Crystal record: Eu3GeSi (Cmmm)

The starting structure is that of Ce3Si2 (Cmmm), with Ce replaced by Eu, and the Si on one of its sites replaced by Ge.

Method
VASP relaxed the atoms and the lattice in PBE+U, with PBE PAW potentials (Si, Ge_d, Eu), a 520 eV cutoff, Gaussian smearing of 0.1 eV, U = 6 eV on Eu f and 4×4×6 k-points along the computed cell's own vectors. The spins are collinear and spin–orbit coupling is left out, so no moment has an orbital part. An atom's moment is the part within a sphere round it, so the atoms' moments needn't add up to the cell's. In a test, a search of spin orders like the one below ended with antiparallel spins for three in four known antiferromagnets, and with parallel ones for seven in eight ferromagnets.

Computing times, on virtual CPUs of a shared Intel Xeon server
Method | k-points | Work | Runs | Total CPU time
PBE+U (VASP) | 4×4×6 | 1 cell of 10 atoms, relaxed | 6 | 41 h
A total includes any relaxation, mostly from another method's geometry, and further runs for band edges, spin states, other properties or references, whose cells and meshes can differ.

The PBE+U formation energy is against the pure elements, each relaxed by the same method, and has no fitted corrections. In a test on known compounds, such values lay typically 0.05 eV per atom from measured enthalpies, and over 0.18 in one case of ten. It doesn't show whether the crystal is stable against other compounds.

Structure
The crystal is orthorhombic (Cmmm). Its 10-atom cell in extended XYZ format, in Å:
10
Lattice="5.6412 -5.67 0 5.6412 5.67 0 0 0 4.7188" pbc="T T T"
Si 4.44 0 0
Si 6.843 0 0
Ge 5.641 -4.396 0
Ge 5.641 4.396 0
Eu 2.821 -2.835 0
Eu 2.821 2.835 0
Eu 5.641 1.928 2.359
Eu 5.641 -1.928 2.359
Eu 9.316 0 2.359
Eu 1.966 0 2.359

Spin moments in μB, in the same order of atoms:
PBE+U: −0.01 −0.01 0.00 0.00 6.84 6.84 6.78 6.78 6.78 6.78

Results
Net spin moment of the 10-atom cell: PBE+U gives 44.51 μB
Formation energy: PBE+U gives −0.465 eV/atom
Volume: PBE+U gives 30.19 Å³ per atom

In PBE+U the state given has parallel spins, and no gap or one of under 0.1 eV. Its spins started with sizes of 7 μB on Eu. The crystal was first relaxed from a start with parallel spins, and two other patterns of signs were then tried at that geometry. The first state is the one given. The nearest other had antiparallel spins that cancel, and lay 9 meV per atom of Eu above it. So small a difference leaves the true order open. The relaxation kept the symmetry of the atoms and their starting spins. Any distortions of under 0.02 Å were then averaged out.